Relaxed structures: GaAl3O6

Films of GaAl3O6 with (11-20) faces were cut to different thicknesses. Each has the bulk's composition, and bare surfaces. Indices refer to the conventional cell of the ordered crystal (R-3). The in-plane lattice was held at the bulk's, and all atoms relaxed.

The (11-20) surface of GaAl3O6 (R-3), 4.8 Å film, relaxed in PBEsol (VASP):
20
Lattice="7.2677 0 0 -0.8009 5.3552 0 0 0 17.2606" pbc="T T F"
O 6.889 1.377 6.575
O 1.86 2.574 6.752
O 3.878 4.695 6.792
Al 1.216 0.924 7.449
Ga 0.067 3.021 7.371
Al 5.485 0.67 7.474
Al 3.338 3.242 7.509
O 4.798 2.293 7.946
O -0.366 4.665 7.914
O 2.721 0.693 8.36
O 0.513 1.984 8.901
O 5.703 0.385 9.315
O 2.798 3.368 9.346
Al 2.017 1.754 9.812
Al 5.016 2.008 9.787
Al 6.362 4.79 9.752
Ga 2.366 5.012 9.89
O 1.374 0.103 10.509
O 5.822 3.338 10.469
O 3.612 1.301 10.686

The (11-20) surface of GaAl3O6 (R-3), 7.3 Å film, relaxed in PBEsol (VASP):
30
Lattice="7.2677 0 0 -0.8009 5.3552 0 0 0 19.6843" pbc="T T F"
O 3.78 4.361 6.494
O 6.745 1.136 6.655
O 1.529 2.536 6.787
Al 5.018 5.159 7.347
Al 1.209 0.888 7.418
Al 3.161 2.99 7.386
Ga 6.806 2.743 7.638
O -0.359 4.608 7.944
O 4.961 2.714 8.144
O 2.786 1.021 8.339
O 0.369 1.673 9.074
O 2.686 3.558 9.089
O 4.724 5.236 9.147
Al 0 0 9.842
Ga 3.634 0 9.842
Al 4.487 3.315 9.8
Al 1.98 2.04 9.884
O 1.743 0.12 10.538
O 3.781 1.797 10.596
O 6.098 3.682 10.61
O 3.68 4.334 11.345
O 1.506 2.642 11.54
O 6.825 0.747 11.741
Ga -0.339 2.612 12.047
Al 1.448 0.196 12.337
Al 3.306 2.365 12.298
Al 5.258 4.468 12.266
O 4.938 2.82 12.898
O -0.278 4.219 13.03
O 2.687 0.994 13.19

The (11-20) surface of GaAl3O6 (R-3), 9.7 Å film, relaxed in PBEsol (VASP):
40
Lattice="7.2677 0 0 -0.8009 5.3552 0 0 0 22.1081" pbc="T T F"
O 3.822 4.352 6.49
O 6.755 1.16 6.621
O 1.584 2.521 6.758
Al 5.024 5.2 7.339
Al 1.216 0.895 7.405
Al 3.194 2.99 7.383
Ga 6.808 2.756 7.611
O -0.377 4.614 7.914
O 4.972 2.66 8.154
O 2.798 1.002 8.347
O 0.386 1.68 9.016
O 2.696 3.549 9.098
O 4.702 5.197 9.14
Al 1.992 2.017 9.842
Al 4.539 3.293 9.798
Ga 2.81 5.346 9.849
Al 7.232 0.033 9.864
O 1.734 0.155 10.549
O 3.791 1.819 10.631
O 6.071 3.724 10.713
O 3.629 4.309 11.395
O 6.71 0.859 11.477
O 1.499 2.523 11.559
Al 3.269 2.644 12.244
Al 1.241 0.66 12.266
Ga -0.377 2.686 12.259
Al 5.161 4.74 12.311
O 4.998 2.836 12.968
O -0.264 4.484 13.01
O 2.848 0.998 13.092
O 0.436 1.675 13.762
O 5.529 0.018 13.954
O 2.809 3.419 14.194
Ga 2.892 5.276 14.497
Al 2.017 1.783 14.703
Al 6.506 5.043 14.725
Al 4.676 2.833 14.769
O 1.649 0.157 15.35
O 3.746 1.517 15.487
O 5.879 3.681 15.618
